Relaxed structures: WMo3N4

In WMo3N4, every Mo atom was replaced by Ti, V or Ru. Each began in the structure of WMo3N4, and the atoms and the lattice relaxed within its symmetry.

WMo3N4 (P3m1), relaxed in PBEsol (our DFT code):
{"group": "P3m1", "cell": {"a": 2.914, "c": 12.53}, "sites": [["Mo", "1a", 0, 0, 0.4856], ["Mo", "1c", "2/3", "1/3", 0.2374], ["Mo", "1c", "2/3", "1/3", 0.7338], ["N", "1a", 0, 0, 0.3284], ["N", "1a", 0, 0, 0.8263], ["N", "1c", "2/3", "1/3", 0.0785], ["N", "1c", "2/3", "1/3", 0.5767], ["W", "1a", 0, 0, 0.9836]]}

WMo3N4 (P3m1), relaxed in r2SCAN (our DFT code):
{"group": "P3m1", "cell": {"a": 2.936, "c": 12.553}, "sites": [["Mo", "1a", 0, 0, 0.4856], ["Mo", "1c", "2/3", "1/3", 0.2374], ["Mo", "1c", "2/3", "1/3", 0.7341], ["N", "1a", 0, 0, 0.3284], ["N", "1a", 0, 0, 0.8265], ["N", "1c", "2/3", "1/3", 0.0782], ["N", "1c", "2/3", "1/3", 0.5768], ["W", "1a", 0, 0, 0.9834]]}

WMo3N4 (P3m1), relaxed in MS0 (VASP):
{"group": "P3m1", "cell": {"a": 2.917, "c": 12.665}, "sites": [["Mo", "1a", 0, 0, 0.4851], ["Mo", "1c", "2/3", "1/3", 0.2368], ["Mo", "1c", "2/3", "1/3", 0.7335], ["N", "1a", 0, 0, 0.329], ["N", "1a", 0, 0, 0.827], ["N", "1c", "2/3", "1/3", 0.0787], ["N", "1c", "2/3", "1/3", 0.5771], ["W", "1a", 0, 0, 0.9832]]}

WMo3N4 (P3m1), relaxed in HSE06 (our DFT code):
{"group": "P3m1", "cell": {"a": 2.932, "c": 12.388}, "sites": [["Mo", "1a", 0, 0, 0.4846], ["Mo", "1c", "2/3", "1/3", 0.2398], ["Mo", "1c", "2/3", "1/3", 0.736], ["N", "1a", 0, 0, 0.3267], ["N", "1a", 0, 0, 0.8244], ["N", "1c", "2/3", "1/3", 0.0789], ["N", "1c", "2/3", "1/3", 0.5777], ["W", "1a", 0, 0, 0.9824]]}

WTi3N4 (P3m1), relaxed in r2SCAN (our DFT code):
{"group": "P3m1", "cell": {"a": 3.17, "c": 11.026}, "sites": [["N", "1a", 0, 0, 0.3213], ["N", "1a", 0, 0, 0.7993], ["N", "1c", "2/3", "1/3", 0.0815], ["N", "1c", "2/3", "1/3", 0.5652], ["Ti", "1a", 0, 0, 0.5008], ["Ti", "1c", "2/3", "1/3", 0.2537], ["Ti", "1c", "2/3", "1/3", 0.7499], ["W", "1a", 0, 0, 0.9785]]}

WTi3N4 (P3m1), relaxed in MS0 (VASP):
{"group": "P3m1", "cell": {"a": 3.169, "c": 11.119}, "sites": [["N", "1a", 0, 0, 0.3211], ["N", "1a", 0, 0, 0.7997], ["N", "1c", "2/3", "1/3", 0.0802], ["N", "1c", "2/3", "1/3", 0.5672], ["Ti", "1a", 0, 0, 0.501], ["Ti", "1c", "2/3", "1/3", 0.2528], ["Ti", "1c", "2/3", "1/3", 0.7504], ["W", "1a", 0, 0, 0.978]]}

WTi3N4 (P3m1), relaxed in HSE06 (our DFT code):
{"group": "P3m1", "cell": {"a": 3.14, "c": 11.07}, "sites": [["N", "1a", 0, 0, 0.3195], ["N", "1a", 0, 0, 0.8005], ["N", "1c", "2/3", "1/3", 0.0821], ["N", "1c", "2/3", "1/3", 0.5664], ["Ti", "1a", 0, 0, 0.5012], ["Ti", "1c", "2/3", "1/3", 0.253], ["Ti", "1c", "2/3", "1/3", 0.7489], ["W", "1a", 0, 0, 0.9789]]}

WTi3N4 (P3m1), relaxed in HISS+SOC (our DFT code):
{"group": "P3m1", "cell": {"a": 3.121, "c": 11.104}, "sites": [["N", "1a", 0, 0, 0.3189], ["N", "1a", 0, 0, 0.7998], ["N", "1c", "2/3", "1/3", 0.0826], ["N", "1c", "2/3", "1/3", 0.5675], ["Ti", "1a", 0, 0, 0.5014], ["Ti", "1c", "2/3", "1/3", 0.2533], ["Ti", "1c", "2/3", "1/3", 0.7483], ["W", "1a", 0, 0, 0.9786]]}

WV3N4 (P3m1), relaxed in r2SCAN (our DFT code):
{"group": "P3m1", "cell": {"a": 3.007, "c": 11.125}, "sites": [["N", "1a", 0, 0, 0.3255], ["N", "1a", 0, 0, 0.8045], ["N", "1c", "2/3", "1/3", 0.0873], ["N", "1c", "2/3", "1/3", 0.5686], ["V", "1a", 0, 0, 0.494], ["V", "1c", "2/3", "1/3", 0.2524], ["V", "1c", "2/3", "1/3", 0.7371], ["W", "1a", 0, 0, 0.981]]}

WV3N4 (P3m1), relaxed in MS0 (VASP):
{"group": "P3m1", "cell": {"a": 2.995, "c": 11.27}, "sites": [["N", "1a", 0, 0, 0.3258], ["N", "1a", 0, 0, 0.806], ["N", "1c", "2/3", "1/3", 0.0866], ["N", "1c", "2/3", "1/3", 0.57], ["V", "1a", 0, 0, 0.4932], ["V", "1c", "2/3", "1/3", 0.2514], ["V", "1c", "2/3", "1/3", 0.7367], ["W", "1a", 0, 0, 0.9807]]}

WV3N4 (P3m1), relaxed in HSE06 (our DFT code):
{"group": "P3m1", "cell": {"a": 2.979, "c": 11.094}, "sites": [["N", "1a", 0, 0, 0.3267], ["N", "1a", 0, 0, 0.8036], ["N", "1c", "2/3", "1/3", 0.0878], ["N", "1c", "2/3", "1/3", 0.5705], ["V", "1a", 0, 0, 0.4931], ["V", "1c", "2/3", "1/3", 0.2509], ["V", "1c", "2/3", "1/3", 0.7371], ["W", "1a", 0, 0, 0.9807]]}

WV3N4 (P3m1), relaxed in HISS+SOC (our DFT code):
{"group": "P3m1", "cell": {"a": 2.967, "c": 11.08}, "sites": [["N", "1a", 0, 0, 0.3265], ["N", "1a", 0, 0, 0.8028], ["N", "1c", "2/3", "1/3", 0.0888], ["N", "1c", "2/3", "1/3", 0.5695], ["V", "1a", 0, 0, 0.4932], ["V", "1c", "2/3", "1/3", 0.2511], ["V", "1c", "2/3", "1/3", 0.7378], ["W", "1a", 0, 0, 0.9806]]}

WRu3N4 (P3m1), relaxed in r2SCAN (our DFT code):
{"group": "P3m1", "cell": {"a": 2.836, "c": 12.741}, "sites": [["N", "1a", 0, 0, 0.3269], ["N", "1a", 0, 0, 0.8241], ["N", "1c", "2/3", "1/3", 0.0802], ["N", "1c", "2/3", "1/3", 0.5761], ["Ru", "1a", 0, 0, 0.4864], ["Ru", "1c", "2/3", "1/3", 0.2387], ["Ru", "1c", "2/3", "1/3", 0.7346], ["W", "1a", 0, 0, 0.9835]]}

WRu3N4 (P3m1), relaxed in MS0 (VASP):
{"group": "P3m1", "cell": {"a": 2.823, "c": 12.827}, "sites": [["N", "1a", 0, 0, 0.3274], ["N", "1a", 0, 0, 0.8245], ["N", "1c", "2/3", "1/3", 0.0802], ["N", "1c", "2/3", "1/3", 0.5769], ["Ru", "1a", 0, 0, 0.4862], ["Ru", "1c", "2/3", "1/3", 0.2382], ["Ru", "1c", "2/3", "1/3", 0.7344], ["W", "1a", 0, 0, 0.9827]]}

WRu3N4 (P3m1), held on the lattice of WMo3N4, relaxed in PBEsol (our DFT code):
{"group": "P3m1", "cell": {"a": 2.914, "c": 12.529}, "sites": [["N", "1a", 0, 0, 0.3268], ["N", "1a", 0, 0, 0.8206], ["N", "1c", "2/3", "1/3", 0.0795], ["N", "1c", "2/3", "1/3", 0.5733], ["Ru", "1a", 0, 0, 0.4888], ["Ru", "1c", "2/3", "1/3", 0.2422], ["Ru", "1c", "2/3", "1/3", 0.7352], ["W", "1a", 0, 0, 0.9839]]}

WRu3N4 (P3m1), held on the lattice of WMo3N4, relaxed in r2SCAN (our DFT code):
{"group": "P3m1", "cell": {"a": 2.936, "c": 12.553}, "sites": [["N", "1a", 0, 0, 0.3266], ["N", "1a", 0, 0, 0.8201], ["N", "1c", "2/3", "1/3", 0.0789], ["N", "1c", "2/3", "1/3", 0.5729], ["Ru", "1a", 0, 0, 0.4895], ["Ru", "1c", "2/3", "1/3", 0.2432], ["Ru", "1c", "2/3", "1/3", 0.7356], ["W", "1a", 0, 0, 0.9835]]}

WRu3N4 (P3m1), held on the lattice of WMo3N4, relaxed in MS0 (VASP):
{"group": "P3m1", "cell": {"a": 2.917, "c": 12.665}, "sites": [["N", "1a", 0, 0, 0.3276], ["N", "1a", 0, 0, 0.821], ["N", "1c", "2/3", "1/3", 0.0787], ["N", "1c", "2/3", "1/3", 0.5746], ["Ru", "1a", 0, 0, 0.4891], ["Ru", "1c", "2/3", "1/3", 0.2417], ["Ru", "1c", "2/3", "1/3", 0.7352], ["W", "1a", 0, 0, 0.9825]]}

WRu3N4 (P3m1), held on the lattice of WMo3N4, relaxed in HSE06 (our DFT code):
{"group": "P3m1", "cell": {"a": 2.934, "c": 12.372}, "sites": [["N", "1a", 0, 0, 0.3224], ["N", "1a", 0, 0, 0.8135], ["N", "1c", "2/3", "1/3", 0.0799], ["N", "1c", "2/3", "1/3", 0.5783], ["Ru", "1a", 0, 0, 0.4878], ["Ru", "1c", "2/3", "1/3", 0.2461], ["Ru", "1c", "2/3", "1/3", 0.7419], ["W", "1a", 0, 0, 0.9806]]}

WRu3N4 (P3m1), held on the lattice of WMo3N4, relaxed in HISS+SOC (our DFT code):
{"group": "P3m1", "cell": {"a": 2.929, "c": 12.303}, "sites": [["N", "1a", 0, 0, 0.3215], ["N", "1a", 0, 0, 0.8133], ["N", "1c", "2/3", "1/3", 0.0806], ["N", "1c", "2/3", "1/3", 0.5776], ["Ru", "1a", 0, 0, 0.4866], ["Ru", "1c", "2/3", "1/3", 0.2476], ["Ru", "1c", "2/3", "1/3", 0.7427], ["W", "1a", 0, 0, 0.9805]]}
